Relaxed structures: MnCoGa2

One point defect at a time was put into MnCoGa2: Mn vacancy; Co vacancy; Ga vacancy. The perfect cell has 32 atoms. Its lattice was held, and the atoms relaxed.

MnCoGa2 (P4/mmm), spin-polarized, relaxed in PBEsol:
{"group": "P4/mmm", "cell": {"a": 2.752, "c": 6.385}, "sites": [["Co", "1b", 0, 0, 0.5], ["Ga", "2h", 0.5, 0.5, 0.265], ["Mn", "1a", 0, 0, 0]]}

A neutral Mn vacancy in MnCoGa2 (P4/mmm), 32-atom cell, spin-polarized, relaxed in PBEsol:
{"group": "I4/mmm", "cell": {"a": 7.785, "c": 12.77}, "sites": [["Co", "4d", 0, 0.5, 0.25], ["Co", "4e", 0, 0, 0.2518], ["Co", "8f", 0.25, 0.25, 0.25], ["Ga", "16n", 0, 0.2458, 0.1293], ["Ga", "16n", 0, 0.2519, 0.3669], ["Mn", "2b", 0, 0, 0.5], ["Mn", "4c", 0, 0.5, 0], ["Mn", "8h", 0.2456, 0.2456, 0.5]]}

A neutral Mn vacancy in MnCoGa2 (P4/mmm), 32-atom cell, spin-polarized, relaxed in r2SCAN (doubtful):
{"group": "I4/mmm", "cell": {"a": 7.931, "c": 13.027}, "sites": [["Co", "4d", 0, 0.5, 0.25], ["Co", "4e", 0, 0, 0.2492], ["Co", "8f", 0.25, 0.25, 0.25], ["Ga", "16n", 0, 0.2484, 0.136], ["Ga", "16n", 0, 0.2502, 0.362], ["Mn", "2b", 0, 0, 0.5], ["Mn", "4c", 0, 0.5, 0], ["Mn", "8h", 0.2492, 0.2492, 0.5]]}

A neutral Co vacancy in MnCoGa2 (P4/mmm), 32-atom cell, spin-polarized, relaxed in PBEsol:
{"group": "I4/mmm", "cell": {"a": 7.785, "c": 12.77}, "sites": [["Co", "2b", 0, 0, 0.5], ["Co", "4c", 0, 0.5, 0], ["Co", "8h", 0.2468, 0.2468, 0.5], ["Ga", "16n", 0, 0.2432, 0.1142], ["Ga", "16n", 0, 0.2516, 0.3821], ["Mn", "4d", 0, 0.5, 0.25], ["Mn", "4e", 0, 0, 0.2535], ["Mn", "8f", 0.25, 0.25, 0.25]]}

A neutral Co vacancy in MnCoGa2 (P4/mmm), 32-atom cell, spin-polarized, relaxed in r2SCAN (doubtful):
{"group": "I4/mmm", "cell": {"a": 7.931, "c": 13.027}, "sites": [["Co", "2b", 0, 0, 0.5], ["Co", "4c", 0, 0.5, 0], ["Co", "8h", 0.2461, 0.2461, 0.5], ["Ga", "16n", 0, 0.243, 0.1082], ["Ga", "16n", 0, 0.2517, 0.3865], ["Mn", "4d", 0, 0.5, 0.25], ["Mn", "4e", 0, 0, 0.2536], ["Mn", "8f", 0.25, 0.25, 0.25]]}

A neutral Ga vacancy in MnCoGa2 (P4/mmm), 32-atom cell, spin-polarized, relaxed in PBEsol:
{"group": "I4mm", "cell": {"a": 7.785, "c": 12.77}, "sites": [["Co", "8d", 0, 0.2474, 0.7486], ["Co", "8d", 0, 0.2504, 0.2507], ["Ga", "2a", 0, 0, 0.3637], ["Ga", "2a", 0, 0, 0.631], ["Ga", "2a", 0, 0, 0.8709], ["Ga", "4b", 0, 0.5, 0.1337], ["Ga", "4b", 0, 0.5, 0.3656], ["Ga", "8c", 0.2426, 0.2426, 0.1332], ["Ga", "8c", 0.2495, 0.2495, 0.8674], ["Mn", "8d", 0, 0.2505, 0.5003], ["Mn", "8d", 0, 0.2516, 0.0007]]}

A neutral Ga vacancy in MnCoGa2 (P4/mmm), 32-atom cell, spin-polarized, relaxed in r2SCAN (doubtful):
{"group": "I4mm", "cell": {"a": 7.931, "c": 13.027}, "sites": [["Co", "8d", 0, 0.2476, 0.7489], ["Co", "8d", 0, 0.2499, 0.2504], ["Ga", "2a", 0, 0, 0.3579], ["Ga", "2a", 0, 0, 0.6365], ["Ga", "2a", 0, 0, 0.8662], ["Ga", "4b", 0, 0.5, 0.1391], ["Ga", "4b", 0, 0.5, 0.3607], ["Ga", "8c", 0.2443, 0.2443, 0.1388], ["Ga", "8c", 0.249, 0.249, 0.8626], ["Mn", "8d", 0, 0.2498, 0.5001], ["Mn", "8d", 0, 0.2517, 0.0011]]}
